Relaxed structures: CsMnBr3

In CsMnBr3, a fraction x of the Cs atoms was replaced by Rb. Every composition used one cell of 10 atoms with 2 of these sites, and the atoms and the lattice relaxed.

CsMnBr3 (P63/mmc), spin-polarized, not the ground state, relaxed in r2SCAN (our DFT code):
{"group": "P6_3/mmc", "cell": {"a": 7.686, "c": 6.522}, "sites": [["Br", "6h", 0.1607, 0.3214, 0.75], ["Cs", "2c", "1/3", "2/3", 0.25], ["Mn", "2a", 0, 0, 0]]}

CsMnBr3 (P63/mmc), spin-polarized, not the ground state, relaxed in SOGGA (VASP):
{"group": "P6_3/mmc", "cell": {"a": 7.517, "c": 6.364}, "sites": [["Br", "6h", 0.1623, 0.3245, 0.75], ["Cs", "2c", "1/3", "2/3", 0.25], ["Mn", "2a", 0, 0, 0]]}

CsMnBr3 (P63/mmc), spin-polarized, not the ground state, relaxed in r2SCAN+rVV10 (our DFT code):
{"group": "P6_3/mmc", "cell": {"a": 7.556, "c": 6.436}, "sites": [["Br", "6h", 0.1635, 0.3271, 0.75], ["Cs", "2c", "1/3", "2/3", 0.25], ["Mn", "2a", 0, 0, 0]]}

CsMnBr3 (P63/mmc), spin-polarized, not the ground state, relaxed in HISS (our DFT code):
{"group": "P6_3/mmc", "cell": {"a": 7.704, "c": 6.602}, "sites": [["Br", "6h", 0.1598, 0.3196, 0.75], ["Cs", "2c", "1/3", "2/3", 0.25], ["Mn", "2a", 0, 0, 0]]}

CsMnBr3 (P63/mmc), spin-polarized, not the ground state, relaxed in WC (SIESTA):
{"group": "P6_3/mmc", "cell": {"a": 7.496, "c": 6.424}, "sites": [["Br", "6h", 0.1636, 0.3273, 0.75], ["Cs", "2c", "1/3", "2/3", 0.25], ["Mn", "2a", 0, 0, 0]]}

CsRbMn2Br6 (P-6m2), spin-polarized, not the ground state, relaxed in PBEsol (our DFT code):
{"group": "P-6m2", "cell": {"a": 7.477, "c": 6.385}, "sites": [["Br", "3j", 0.5035, 0.0071, 0], ["Br", "3k", 0.3396, 0.1698, 0.5], ["Cs", "1d", "1/3", "2/3", 0.5], ["Mn", "2i", "2/3", "1/3", 0.2504], ["Rb", "1a", 0, 0, 0]]}

CsRbMn2Br6 (P-6m2), spin-polarized, not the ground state, relaxed in SOGGA (VASP):
{"group": "P-6m2", "cell": {"a": 7.455, "c": 6.35}, "sites": [["Br", "3j", 0.5033, 0.0066, 0], ["Br", "3k", 0.3391, 0.1695, 0.5], ["Cs", "1d", "1/3", "2/3", 0.5], ["Mn", "2i", "2/3", "1/3", 0.2504], ["Rb", "1a", 0, 0, 0]]}

CsRbMn2Br6 (P-6m2), spin-polarized, not the ground state, relaxed in r2SCAN+rVV10 (our DFT code):
{"group": "P-6m2", "cell": {"a": 7.488, "c": 6.419}, "sites": [["Br", "3j", 0.502, 0.0041, 0], ["Br", "3k", 0.3362, 0.1681, 0.5], ["Cs", "1d", "1/3", "2/3", 0.5], ["Mn", "2i", "2/3", "1/3", 0.2504], ["Rb", "1a", 0, 0, 0]]}

CsRbMn2Br6 (P-6m2), spin-polarized, not the ground state, relaxed in HSE06 (our DFT code):
{"group": "P-6m2", "cell": {"a": 7.695, "c": 6.591}, "sites": [["Br", "3j", 0.5067, 0.0133, 0], ["Br", "3k", 0.3459, 0.173, 0.5], ["Cs", "1d", "1/3", "2/3", 0.5], ["Mn", "2i", "2/3", "1/3", 0.2502], ["Rb", "1a", 0, 0, 0]]}

CsRbMn2Br6 (P-6m2), spin-polarized, not the ground state, relaxed in HISS (our DFT code):
{"group": "P-6m2", "cell": {"a": 7.629, "c": 6.589}, "sites": [["Br", "3j", 0.5055, 0.0111, 0], ["Br", "3k", 0.3438, 0.1719, 0.5], ["Cs", "1d", "1/3", "2/3", 0.5], ["Mn", "2i", "2/3", "1/3", 0.2502], ["Rb", "1a", 0, 0, 0]]}

CsRbMn2Br6 (P-6m2), spin-polarized, not the ground state, relaxed in WC (SIESTA):
{"group": "P-6m2", "cell": {"a": 7.441, "c": 6.413}, "sites": [["Br", "3j", 0.5021, 0.0042, 0], ["Br", "3k", 0.3368, 0.1684, 0.5], ["Cs", "1d", "1/3", "2/3", 0.5], ["Mn", "2i", "2/3", "1/3", 0.2503], ["Rb", "1a", 0, 0, 0]]}

RbMnBr3 (P63/mmc), spin-polarized, not the ground state, relaxed in r2SCAN (our DFT code):
{"group": "P6_3/mmc", "cell": {"a": 7.523, "c": 6.483}, "sites": [["Br", "6h", 0.164, 0.328, 0.75], ["Mn", "2a", 0, 0, 0], ["Rb", "2c", "1/3", "2/3", 0.25]]}

RbMnBr3 (P63/mmc), spin-polarized, not the ground state, relaxed in PBEsol (our DFT code):
{"group": "P6_3/mmc", "cell": {"a": 7.407, "c": 6.371}, "sites": [["Br", "6h", 0.1648, 0.3295, 0.75], ["Mn", "2a", 0, 0, 0], ["Rb", "2c", "1/3", "2/3", 0.25]]}

RbMnBr3 (P63/mmc), spin-polarized, not the ground state, relaxed in SOGGA (VASP):
{"group": "P6_3/mmc", "cell": {"a": 7.386, "c": 6.336}, "sites": [["Br", "6h", 0.165, 0.33, 0.75], ["Mn", "2a", 0, 0, 0], ["Rb", "2c", "1/3", "2/3", 0.25]]}

RbMnBr3 (P63/mmc), spin-polarized, not the ground state, relaxed in r2SCAN+rVV10 (our DFT code):
{"group": "P6_3/mmc", "cell": {"a": 7.416, "c": 6.398}, "sites": [["Br", "6h", 0.1664, 0.3327, 0.75], ["Mn", "2a", 0, 0, 0], ["Rb", "2c", "1/3", "2/3", 0.25]]}

RbMnBr3 (P63/mmc), spin-polarized, not the ground state, relaxed in HSE06 (our DFT code):
{"group": "P6_3/mmc", "cell": {"a": 7.604, "c": 6.575}, "sites": [["Br", "6h", 0.1619, 0.3239, 0.75], ["Mn", "2a", 0, 0, 0], ["Rb", "2c", "1/3", "2/3", 0.25]]}

RbMnBr3 (P63/mmc), spin-polarized, not the ground state, relaxed in HISS (our DFT code):
{"group": "P6_3/mmc", "cell": {"a": 7.549, "c": 6.576}, "sites": [["Br", "6h", 0.1628, 0.3257, 0.75], ["Mn", "2a", 0, 0, 0], ["Rb", "2c", "1/3", "2/3", 0.25]]}

RbMnBr3 (P63/mmc), spin-polarized, not the ground state, relaxed in WC (SIESTA):
{"group": "P6_3/mmc", "cell": {"a": 7.386, "c": 6.401}, "sites": [["Br", "6h", 0.1659, 0.3318, 0.75], ["Mn", "2a", 0, 0, 0], ["Rb", "2c", "1/3", "2/3", 0.25]]}
